RhPt2Mg3 (P4/mmm)

This crystal was built from RhNi2Zn3 (P4/mmm) by replacing Zn by Mg, then replacing Ni by Pt.

Method
r2SCAN: meta-GGA DFT (our DFT code), gave the structure
HSE06: hybrid DFT (our DFT code), relaxed for itself
PBEsol: plane-wave DFT (our DFT code), relaxed for itself
RPA@r2SCAN: random-phase approximation (VASP), at the r2SCAN geometry

Computing times, on virtual CPUs of a shared AMD EPYC server
Method | k-points | One run
r2SCAN (our DFT code) | 13×13×5 | 42 s on 1 CPU
r2SCAN (VASP) | 13×13×5 | not given
PBEsol (our DFT code) | 13×13×5 | 30 s on 1 CPU
TPSS (VASP) | 13×13×5 | not given
MS-B86bl (VASP) | 13×13×5 | not given
HSE06 (our DFT code) | 11×11×4 | 35 s on 6 CPUs
RPA@r2SCAN (VASP) | n/a | not given
PBEsol+DMFT (w2dynamics) | 14×14×4 | not given
One run is the wall time to compute the 6-atom cell from scratch, at fixed geometry with those k-points, plus any analysis of its bands, orbitals and charges, which differs between methods. The RPA's time for a cell covers about twenty starts of its program, on the primitive cell and several k-meshes, which count as one run. DMFT's k-points and times are for primitive cells, which can have fewer atoms, and one run covers its bands and all the iterations of its loop.

The RPA's numerical error is about 5 meV per atom in a crystal with a clear gap and 15 in one without, or at times three times that, so it doesn't resolve smaller differences. HSE06 tends to make a metal's bands too wide and its moments too large, so a GGA is often nearer to measurement. The density of states is a broadened average over interpolated bands, and can be 20% or more from the value at the Fermi level itself.

Properties
Property | r2SCAN | HSE06 | PBEsol | RPA@r2SCAN
Formation energy (eV/atom) | −0.775 | −0.877 | −0.683 | −0.735
Volume per atom (Å³) | 15.12 | 15.10 | 15.00 | n/a
Bulk modulus (GPa) | n/a | 130 | 133 | n/a
Density of states at E_F (states/eV per atom) | 0.24 | 0.17 | 0.26 | n/a
Highest phonon at Γ (cm⁻¹) | 339 | 343 | 338 | n/a

It has no band gap in r2SCAN. It has none in HSE06 either. Dynamical mean-field theory (PBEsol+DMFT in w2dynamics; U = 4.5 eV and J = 0.67 eV on Rh d) describes the paramagnet at 600 K. Such results depend on U and J. The paramagnet is a Fermi liquid. It has a mass enhancement of 1.0 and no large unscreened d moment.

Stability
At 0 K, r2SCAN finds no imaginary vibration at the zone centre.

Structure
Tetragonal, P4/mmm (No. 123), with a = 3.125 Å, c = 9.289 Å
Pt 2g (0, 0, 0.331)
Mg 1d (1/2, 1/2, 1/2), 2h (1/2, 1/2, 0.160)
Rh 1a (0, 0, 0)